Crystal record: Pb2Si5Ge5 (P-1)

This crystal was derived from SnGe5 (P21/m; itself made from Ge by substitution) by replacing Sn by Pb, then making a 2 + 2 superlattice of Ge and Si (010) planes ({110} on the underlying cubic axes).

We optimised the atoms and lattice with plane-wave r2SCAN in VASP, keeping the symmetry. We then ran the hybrid HSE06 (VASP) on the result. For comparison we relaxed it with the machine-learned potential PET-OMat-S.

Computing times, on virtual CPUs of a shared Intel Xeon server
Method | k-points | One run
r2SCAN (VASP) | 3×3×2 | not given
r2SCAN (GPAW) | 3×3×2 | 27 min on 8 CPUs
r2SCAN-L (VASP) | 3×3×2 | not given
HSE06 (VASP) | 2×2×1 | not given
PET-OMat-S | n/a | under 1 s on 1 CPU
One run is the wall time to compute the 24-atom cell from scratch, at fixed geometry with those k-points, plus any analysis of its bands, orbitals and charges, which differs between methods.

Spin-orbit coupling is left out of the properties listed below, though the crystal holds Pb.

Band gap (eV): r2SCAN gives 0.00, HSE06 gives 0.22
Formation energy (eV/atom): r2SCAN gives 0.173, PET-OMat-S gives 0.180
Volume per atom (Å³): r2SCAN gives 24.07, PET-OMat-S gives 24.94
Bulk modulus (GPa): PET-OMat-S gives 56

It has no band gap in r2SCAN.

At 0 K, PET-OMat-S finds no imaginary vibration at the zone centre. In r2SCAN it is unstable against its elements.

data_Pb2Si5Ge5
_symmetry_space_group_name_H-M 'P-1'
_symmetry_Int_Tables_number 2
_cell_length_a 7.106
_cell_length_b 8.151
_cell_length_c 9.977
_cell_angle_alpha 90
_cell_angle_beta 89.68
_cell_angle_gamma 89.99
loop_
_atom_site_label
_atom_site_fract_x
_atom_site_fract_y
_atom_site_fract_z
Si1 0.2819 0.6216 0.3912
Ge1 0.2732 0.1284 0.3902
Si2 0.5765 0.6191 0.2849
Ge2 0.5815 0.1308 0.2864
Ge3 0.2762 0.1303 0.6338
Si3 0.7235 0.3803 0.3733
Si4 0.0895 0.3806 0.0303
Ge4 0.0836 0.8696 0.0324
Ge5 0.5765 0.1316 0.0393
Si5 0.5831 0.6182 0.0446
Pb1 0.0887 0.8696 0.3015
Pb2 0.0805 0.3807 0.2967